Ba2NiSeO6 (Fm-3m)

The starting structure is that of Ba2CuTeO6 (I4/m), with Cu replaced by Ni, and Te replaced by Se.

VASP relaxed the atoms and the lattice in PBE+U, with PBE PAW potentials (O, Ni_pv, Se, Ba_sv_GW), a 520 eV cutoff, Gaussian smearing of 0.05 eV, U = 6.2 eV on Ni d and 4×4×3 k-points along the computed cell's own vectors. r2SCAN was run once at that geometry, with no U, from the same starting spins. The spins are collinear and spin–orbit coupling is left out, so no moment has an orbital part. An atom's moment is the part within a sphere round it, so the atoms' moments needn't add up to the cell's. In a test, such moments on V to Ni lay typically 0.2 to 0.4 μB from measured ordered moments. In a test, a search of spin orders like the one below ended with antiparallel spins for three in four known antiferromagnets, and with parallel ones for seven in eight ferromagnets.

Computing times, on virtual CPUs of a shared Intel Xeon server
Method | k-points | Work | Runs | Total CPU time
PBE+U (VASP) | 4×4×3 | 1 cell of 20 atoms, relaxed | 9 | 2.3 h
r2SCAN (VASP) | 4×4×3 | 1 cell of 20 atoms, fixed geometry | 1 | 33 min
A total includes any relaxation, mostly from another method's geometry, and further runs for band edges, spin states, other properties or references, whose cells and meshes can differ.

In a metal, r2SCAN tends to overstate moments. The PBE+U formation energy is against the pure elements, each relaxed by the same method but with no U on Ni. It includes the fitted corrections of Wang et al. (2021) that the Materials Project uses: −0.687 eV for each O and −2.541 eV for each Ni. In a test on known compounds, such values lay typically 0.05 eV per atom from measured enthalpies, and over 0.18 in one case of ten. It doesn't show whether the crystal is stable against other compounds.

Property | Method and value
Net spin moment of the 20-atom cell | PBE+U gives 0.00 μB, r2SCAN gives 0.00 μB
Formation energy | PBE+U gives −2.035 eV/atom
Volume | PBE+U gives 12.94 Å³ per atom

In PBE+U the state given has antiparallel spins that cancel, and no gap or one of under 0.1 eV. Its spins started with sizes of 3 μB on Ni. The cell was doubled to hold this order. The crystal was first relaxed from a start with parallel spins, and two other patterns of signs were then tried at that geometry. The lower lay 22 meV per atom of Ni below the first state, so it was relaxed in its turn and is the one given. The first had parallel spins, with a net moment of 4.04 μB for this cell. An order that wasn't tried may lie lower. The relaxation kept the symmetry of the atoms and their starting spins. Any distortions of under 0.02 Å were then averaged out. The crystal started in the space group I4/m and ended in Fm-3m. That change may belong to this one state at 0 K, and need not be seen in a sample.

The crystal is cubic (Fm-3m). Its 20-atom cell in JSON:
{"lattice_angstrom": [[-2.8387, 2.8387, -4.0145], [2.8387, -2.8387, -4.0145], [-5.6774, -5.6774, 0.0]], "species": ["O", "O", "O", "O", "O", "O", "O", "O", "O", "O", "O", "O", "Ni", "Ni", "Se", "Se", "Ba", "Ba", "Ba", "Ba"], "fractional": [[0.5, 0.5, 0.7679], [0.2321, 0.7679, 0.5], [0.2679, 0.7321, 0.0], [0.0, 0.0, 0.7321], [0.7321, 0.7321, 0.0], [0.2679, 0.2679, 0.0], [0.0, 0.0, 0.2679], [0.7321, 0.2679, 0.0], [0.7679, 0.2321, 0.5], [0.5, 0.5, 0.2321], [0.2321, 0.2321, 0.5], [0.7679, 0.7679, 0.5], [0.0, 0.0, 0.0], [0.5, 0.5, 0.5], [0.5, 0.5, 0.0], [0.0, 0.0, 0.5], [0.5, 0.0, 0.75], [0.0, 0.5, 0.75], [0.0, 0.5, 0.25], [0.5, 0.0, 0.25]]}

Spin moments in μB, in the same order of atoms:
PBE+U: 0.01 0.00 0.00 −0.01 0.00 0.00 −0.01 0.00 0.00 0.01 0.00 0.00 1.80 −1.80 0.01 −0.01 0.00 0.00 0.00 0.00
r2SCAN: 0.02 0.00 0.00 −0.02 0.00 0.00 −0.02 0.00 0.00 0.02 0.00 0.00 1.66 −1.66 0.02 −0.02 0.00 0.00 0.00 0.00